Ti3SiS8 (R-3m)

This crystal was built from Sn3SiS8 (R-3m; itself made from SnS2 by substitution) by replacing Sn by Ti.

LDA: plane-wave DFT (VASP), gave the structure
PET-OMAD-S: machine-learned potential, relaxed for itself

Computing times, on virtual CPUs of a shared server
Method | k-points | One run
LDA (VASP) | 5×5×5 | 3.5 min on 1 CPU
PET-OMAD-S | n/a | under 1 s on 1 CPU
One run is the wall time to compute the 12-atom cell from scratch, at fixed geometry with those k-points, plus any analysis of its bands, orbitals and charges, which differs between methods.

The density of states is a broadened average over interpolated bands, and can be 20% or more from the value at the Fermi level itself. The formation energy's elemental references include the S8 molecule.

data_Ti3SiS8
_symmetry_space_group_name_H-M 'R-3m'
_symmetry_Int_Tables_number 166
_cell_length_a 6.666
_cell_length_b 6.666
_cell_length_c 16.657
_cell_angle_alpha 90
_cell_angle_beta 90
_cell_angle_gamma 120
loop_
_atom_site_label
_atom_site_fract_x
_atom_site_fract_y
_atom_site_fract_z
Si1 0 0 0.5
S1 0 0 0.2488
S2 0.1697 0.3393 0.0869
Ti1 0 0.5 0

At 0 K, PET-OMAD-S finds no imaginary vibration at the zone centre.

Formation energy (eV/atom): LDA gives −1.213, PET-OMAD-S gives −1.131
Volume per atom (Å³): LDA gives 17.80, PET-OMAD-S gives 18.40
Bulk modulus (GPa): PET-OMAD-S gives 52
Density of states within 0.4 eV of E_F (states/eV per atom): LDA gives 0.28

It has no band gap in LDA, and the states at the Fermi level are mainly Ti d and S p.